Relaxed structures: MgSc2Ir

Films of MgSc2Ir with (110) faces were cut to different thicknesses. Each has the bulk's composition, and bare surfaces. The in-plane lattice was held at the bulk's, and all atoms relaxed.

The (110) surface of MgSc2Ir (Fm-3m), 4.7 Å film, relaxed in r2SCAN (VASP):
8
Lattice="4.7186 0 0 0 6.6731 0 0 0 15.3383" pbc="T T F"
Mg 2.359 3.337 6.294
Sc 0 1.498 6.47
Sc 0 5.175 6.47
Ir 2.359 0 7.065
Ir 0 3.337 8.274
Sc 2.359 1.838 8.868
Sc 2.359 4.835 8.868
Mg 0 0 9.044

The (110) surface of MgSc2Ir (Fm-3m), 4.7 Å film, relaxed in PBEsol (VASP):
8
Lattice="4.6788 0 0 0 6.6168 0 0 0 15.3383" pbc="T T F"
Mg 2.339 3.308 6.253
Sc 0 1.486 6.499
Sc 0 5.131 6.499
Ir 2.339 0 7.032
Ir 0 3.308 8.306
Sc 2.339 1.822 8.839
Sc 2.339 4.794 8.839
Mg 0 0 9.086

The (110) surface of MgSc2Ir (Fm-3m), 7.0 Å film, relaxed in r2SCAN (VASP):
12
Lattice="4.7186 0 0 0 6.6731 0 0 0 17.6767" pbc="T T F"
Mg 2.359 3.337 5.862
Sc 0 1.615 6.529
Sc 0 5.058 6.529
Ir 2.359 0 6.838
Mg 0 0 8.838
Sc 2.359 1.766 8.838
Ir 0 3.337 8.838
Sc 2.359 4.908 8.838
Ir 2.359 0 10.839
Sc 0 1.615 11.147
Sc 0 5.058 11.147
Mg 2.359 3.337 11.815

The (110) surface of MgSc2Ir (Fm-3m), 7.0 Å film, relaxed in PBEsol (VASP):
12
Lattice="4.6788 0 0 0 6.6168 0 0 0 17.6767" pbc="T T F"
Mg 2.339 3.308 5.855
Sc 0 1.602 6.557
Sc 0 5.015 6.557
Ir 2.339 0 6.854
Mg 0 0 8.838
Sc 2.339 1.757 8.838
Ir 0 3.308 8.838
Sc 2.339 4.859 8.838
Ir 2.339 0 10.823
Sc 0 1.602 11.12
Sc 0 5.015 11.12
Mg 2.339 3.308 11.822

The (110) surface of MgSc2Ir (Fm-3m), 9.4 Å film, relaxed in r2SCAN (VASP):
16
Lattice="4.7186 0 0 0 6.6731 0 0 0 20.015" pbc="T T F"
Mg 2.359 3.337 5.785
Sc 0 1.622 6.514
Sc 0 5.051 6.514
Ir 2.359 0 6.823
Sc 2.359 1.734 8.753
Ir 0 3.337 8.804
Sc 2.359 4.939 8.753
Mg 0 0 8.871
Mg 2.359 3.337 11.144
Ir 2.359 0 11.211
Sc 0 1.602 11.262
Sc 0 5.071 11.262
Ir 0 3.337 13.192
Sc 2.359 1.714 13.501
Sc 2.359 4.959 13.501
Mg 0 0 14.23

The (110) surface of MgSc2Ir (Fm-3m), 9.4 Å film, relaxed in PBEsol (VASP):
16
Lattice="4.6788 0 0 0 6.6168 0 0 0 20.015" pbc="T T F"
Mg 2.339 3.308 5.77
Sc 0 1.611 6.552
Sc 0 5.006 6.552
Ir 2.339 0 6.843
Sc 2.339 1.724 8.761
Ir 0 3.308 8.825
Sc 2.339 4.893 8.761
Mg 0 0 8.888
Mg 2.339 3.308 11.127
Ir 2.339 0 11.19
Sc 0 1.584 11.254
Sc 0 5.033 11.254
Ir 0 3.308 13.172
Sc 2.339 1.698 13.463
Sc 2.339 4.919 13.463
Mg 0 0 14.245

The (110) surface of MgSc2Ir (Fm-3m), 11.7 Å film, relaxed in r2SCAN (VASP):
20
Lattice="4.7186 0 0 0 6.6731 0 0 0 22.3533" pbc="T T F"
Mg 2.359 3.337 5.797
Sc 0 1.621 6.524
Sc 0 5.052 6.524
Ir 2.359 0 6.814
Sc 2.359 1.727 8.766
Ir 0 3.337 8.838
Sc 2.359 4.946 8.766
Mg 0 0 8.885
Ir 2.359 0 11.177
Sc 0 1.681 11.177
Mg 2.359 3.337 11.177
Sc 0 4.992 11.177
Mg 0 0 13.468
Ir 0 3.337 13.515
Sc 2.359 1.727 13.587
Sc 2.359 4.946 13.587
Ir 2.359 0 15.54
Sc 0 1.621 15.829
Sc 0 5.052 15.829
Mg 2.359 3.337 16.556

The (110) surface of MgSc2Ir (Fm-3m), 11.7 Å film, relaxed in PBEsol (VASP):
20
Lattice="4.6788 0 0 0 6.6168 0 0 0 22.3533" pbc="T T F"
Mg 2.339 3.308 5.771
Sc 0 1.609 6.566
Sc 0 5.008 6.566
Ir 2.339 0 6.838
Sc 2.339 1.718 8.776
Sc 2.339 4.898 8.776
Mg 0 0 8.905
Ir 0 3.308 8.867
Ir 2.339 0 11.177
Sc 0 1.666 11.177
Mg 2.339 3.308 11.177
Sc 0 4.95 11.177
Mg 0 0 13.448
Ir 0 3.308 13.487
Sc 2.339 1.718 13.578
Sc 2.339 4.898 13.578
Ir 2.339 0 15.515
Sc 0 1.609 15.787
Sc 0 5.008 15.787
Mg 2.339 3.308 16.583
